Relaxed structures: Ta3NbC4

The amount of Ti in Ta3NbC4 was varied, by putting it in place of one Ta atom (site 3 of 3) in cells of 48 and 16 atoms. In each cell the atoms and the lattice relaxed.

Ti substituting for Ta (site 3 of 3) in Ta3NbC4 (R-3m), 5.56% Ti, relaxed in r2SCAN:
48
Lattice="-4.732 2.7299 0.0004 4.7337 2.733 -0.0007 -1.5756 -0.9096 -20.6186" pbc="T T T"
C -1.576 -0.91 -20.616
C 0.003 1.822 -20.617
Nb 0.002 0.001 -19.325
Nb -1.575 2.732 -19.324
Nb 1.58 2.733 -19.325
C -1.575 0.91 -18.004
C 1.579 0.913 -18.004
C 0.004 3.644 -18.004
Ta -3.153 1.821 -16.737
Ta 0.002 1.822 -16.737
Ta 3.157 1.823 -16.738
C 0.002 0.001 -15.44
C -1.575 2.732 -15.448
C 1.58 2.733 -15.441
Ta -1.576 0.923 -14.15
Ta -3.142 3.636 -14.15
Ta -0.007 3.637 -14.151
C -3.143 1.827 -12.868
C -0.009 1.828 -12.868
C -1.575 4.541 -12.868
Ta 0.001 0 -11.597
Ti -1.576 2.731 -11.596
Ta 1.579 2.732 -11.597
C -1.576 0.923 -10.322
C -3.143 3.636 -10.322
C -0.008 3.637 -10.322
Ta -3.143 1.826 -9.037
Ta -0.007 1.828 -9.038
Ta -1.574 4.542 -9.038
C 0.001 0 -7.752
C 1.579 2.733 -7.752
C -1.576 2.732 -7.744
Ta -1.577 0.909 -6.463
Ta 1.578 0.912 -6.463
Ta 0.003 3.643 -6.463
C -3.155 1.82 -5.171
C 0.002 1.821 -5.172
C 3.157 1.823 -5.172
Ta 0.001 0 -3.877
Ta -1.576 2.732 -3.877
Ta 1.579 2.733 -3.877
C -1.577 0.91 -2.61
C 1.578 0.911 -2.61
C 0.002 3.642 -2.61
Nb -3.154 1.82 -1.29
Nb 0.001 1.821 -1.29
Nb 3.157 1.822 -1.29
C -1.577 2.731 0.002

Ti substituting for Ta (site 3 of 3) in Ta3NbC4 (R-3m), 5.56% Ti, relaxed in PBEsol:
48
Lattice="-4.7056 2.7145 0.0006 4.7076 2.7179 -0.0013 -1.565 -0.9036 -20.4981" pbc="T T T"
C -3.133 1.812 -20.496
C 0.005 1.814 -20.496
C 3.143 1.814 -20.497
Nb 0.004 0.004 -19.214
Nb -1.563 2.718 -19.216
Nb 1.575 2.719 -19.215
C -1.565 0.906 -17.908
C 1.572 0.908 -17.908
C 0.006 3.624 -17.908
Ta -3.134 1.812 -16.642
Ta 0.003 1.813 -16.642
Ta -1.565 4.527 -16.642
C 0.003 0.002 -15.354
C -1.565 2.717 -15.36
C 1.573 2.719 -15.355
Ta -1.566 0.917 -14.07
Ta -3.125 3.617 -14.07
Ta -0.005 3.618 -14.07
C -3.122 1.819 -12.792
C -0.01 1.82 -12.793
C -1.565 4.513 -12.793
Ta 0.002 0.001 -11.531
Ti -1.566 2.717 -11.531
Ta 1.572 2.718 -11.532
C -1.566 0.92 -10.264
C -3.122 3.614 -10.264
C -0.009 3.616 -10.265
Ta -3.126 1.816 -8.984
Ta -0.006 1.817 -8.985
Ta -1.565 4.517 -8.985
C 0.002 0.001 -7.706
C -1.566 2.717 -7.699
C 1.571 2.718 -7.706
Ta -1.567 0.907 -6.422
Ta -3.134 3.621 -6.422
Ta 0.002 3.622 -6.423
C -3.137 1.81 -5.137
C 0.002 1.811 -5.138
C 3.14 1.813 -5.138
Ta 0.001 0.001 -3.851
Ta -1.567 2.716 -3.851
Ta 1.572 2.717 -3.852
C -1.568 0.905 -2.585
C 1.57 0.906 -2.586
C 0.002 3.622 -2.585
Nb -3.136 1.81 -1.278
Nb 0.001 1.808 -1.279
Nb 3.136 1.813 -1.279

Ti substituting for Ta (site 3 of 3) in Ta3NbC4 (R-3m), 5.56% Ti, relaxed in HSE06:
48
Lattice="-4.7136 2.7189 0.0003 4.7158 2.7227 -0.0005 -1.5703 -0.9066 -20.5335" pbc="T T T"
C -1.57 -0.907 -20.531
C 0.002 1.815 -20.531
Nb 1.574 2.722 -19.25
Nb 0.001 0.001 -19.25
Nb -1.57 2.72 -19.248
C -1.57 0.906 -17.943
C 1.572 0.909 -17.943
C 0.004 3.629 -17.943
Ta -3.142 1.813 -16.676
Ta 0.003 1.814 -16.677
Ta 3.145 1.817 -16.677
C 0.001 0.001 -15.383
C -1.569 2.721 -15.391
C 1.574 2.722 -15.383
Ta -1.57 0.918 -14.097
Ta -3.131 3.622 -14.097
Ta -0.007 3.623 -14.097
C -3.126 1.822 -12.815
C -0.013 1.823 -12.816
C -1.569 4.517 -12.816
Ta 0 0 -11.551
Ta 1.573 2.722 -11.551
Ti -1.57 2.72 -11.549
C -1.57 0.924 -10.283
C -3.126 3.618 -10.283
C -0.013 3.62 -10.283
Ta -3.133 1.818 -8.999
Ta -0.006 1.82 -8.999
Ta -1.568 4.525 -8.999
C 0.001 0 -7.718
C -1.57 2.721 -7.709
C 1.573 2.722 -7.718
Ta -1.571 0.905 -6.432
Ta 1.571 0.909 -6.432
Ta 0.003 3.629 -6.432
C -3.143 1.813 -5.143
C 0.002 1.814 -5.143
C 3.145 1.816 -5.144
Ta 0.001 0.001 -3.852
Ta -1.57 2.721 -3.853
Ta 1.574 2.722 -3.852
C -1.571 0.906 -2.586
C 1.572 0.908 -2.586
C 0.002 3.628 -2.585
Nb -3.141 1.813 -1.279
Nb 0.002 1.813 -1.279
Nb 3.144 1.816 -1.28
C -1.571 2.72 0.002

Ti substituting for Ta (site 3 of 3) in Ta3NbC4 (R-3m), 16.7% Ti, relaxed in r2SCAN:
16
Lattice="1.5744 2.7269 0 -1.5744 2.7269 0 0 -1.8179 20.5565" pbc="T T T"
C 0 0 0.006
Nb 0 3.636 1.305
C 0 1.818 2.621
Ta 0 0 3.89
C 0 3.636 5.186
Ta 0 1.818 6.488
C 0 0 7.747
Ti 0 3.636 8.995
C 0 1.818 10.245
Ta 0 0 11.506
C 0 3.636 12.805
Ta 0 1.818 14.093
C 0 0 15.386
Ta 0 3.636 16.676
C 0 1.818 17.952
Nb 0 0 19.272

Ti substituting for Ta (site 3 of 3) in Ta3NbC4 (R-3m), 16.7% Ti, relaxed in PBEsol:
16
Lattice="1.5654 2.7113 0 -1.5654 2.7113 0 0 -1.8075 20.4329" pbc="T T T"
C 0 0 0.008
Nb 0 3.615 1.298
C 0 1.808 2.599
Ta 0 0 3.866
C 0 3.615 5.156
Ta 0 1.808 6.451
C 0 0 7.708
Ti 0 3.615 8.94
C 0 1.808 10.173
Ta 0 0 11.432
C 0 3.615 12.724
Ta 0 1.808 14.008
C 0 0 15.295
Ta 0 3.615 16.579
C 0 1.808 17.852
Nb 0 0 19.157

Ti substituting for Ta (site 3 of 3) in Ta3NbC4 (R-3m), 16.7% Ti, relaxed in HSE06:
16
Lattice="1.5681 2.716 0 -1.5681 2.716 0 0 -1.8106 20.4663" pbc="T T T"
C 0 0 0.007
Nb 0 3.621 1.294
C 0 1.811 2.597
Ta 0 0 3.867
C 0 3.621 5.159
Ta 0 1.811 6.453
C 0 0 7.72
Ti 0 3.621 8.954
C 0 1.811 10.189
Ta 0 0 11.458
C 0 3.621 12.749
Ta 0 1.811 14.033
C 0 0 15.325
Ta 0 3.621 16.611
C 0 1.811 17.887
Nb 0 0 19.194
